Relaxed structures: Ir

Hydrostatic pressure was applied to Ir. The atoms and the lattice relaxed at each pressure.

Ir (Fm-3m), at 4 GPa, relaxed in PBEsol (VASP):
{"group": "Fm-3m", "cell": {"a": 3.822}, "sites": [["Ir", "4a", 0, 0, 0]]}

Ir (Fm-3m), at 4 GPa, relaxed in PBE (Quantum ESPRESSO):
{"group": "Fm-3m", "cell": {"a": 3.858}, "sites": [["Ir", "4a", 0, 0, 0]]}

Ir (Fm-3m), at 8 GPa, relaxed in PBEsol (VASP):
{"group": "Fm-3m", "cell": {"a": 3.809}, "sites": [["Ir", "4a", 0, 0, 0]]}

Ir (Fm-3m), at 8 GPa, relaxed in PBE (Quantum ESPRESSO):
{"group": "Fm-3m", "cell": {"a": 3.844}, "sites": [["Ir", "4a", 0, 0, 0]]}

Ir (Fm-3m), at 12 GPa, relaxed in PBEsol (VASP):
{"group": "Fm-3m", "cell": {"a": 3.798}, "sites": [["Ir", "4a", 0, 0, 0]]}

Ir (Fm-3m), at 12 GPa, relaxed in PBE (Quantum ESPRESSO):
{"group": "Fm-3m", "cell": {"a": 3.831}, "sites": [["Ir", "4a", 0, 0, 0]]}
